Relaxed structures: Rh2CdSn

One point defect at a time was put into Rh2CdSn: Cd vacancy; Sn vacancy. The perfect cell has 32 atoms. Its lattice was held, and the atoms relaxed.

A neutral Cd vacancy in Rh2CdSn (Fm-3m), 32-atom cell, relaxed in PBEsol (VASP):
{"group": "Fm-3m", "cell": {"a": 12.728}, "sites": [["Cd", "4b", 0, 0, 0.5], ["Cd", "24d", 0, 0.25, 0.25], ["Rh", "32f", 0.1244, 0.1244, 0.3756], ["Rh", "32f", 0.1248, 0.1248, 0.1248], ["Sn", "8c", 0.25, 0.25, 0.25], ["Sn", "24e", 0, 0, 0.2443]]}

A neutral Sn vacancy in Rh2CdSn (Fm-3m), 32-atom cell, relaxed in PBEsol (VASP):
{"group": "Fm-3m", "cell": {"a": 12.728}, "sites": [["Cd", "8c", 0.25, 0.25, 0.25], ["Cd", "24e", 0, 0, 0.2598], ["Rh", "32f", 0.1233, 0.1233, 0.1233], ["Rh", "32f", 0.1289, 0.1289, 0.3711], ["Sn", "4a", 0, 0, 0], ["Sn", "24d", 0, 0.25, 0.25]]}
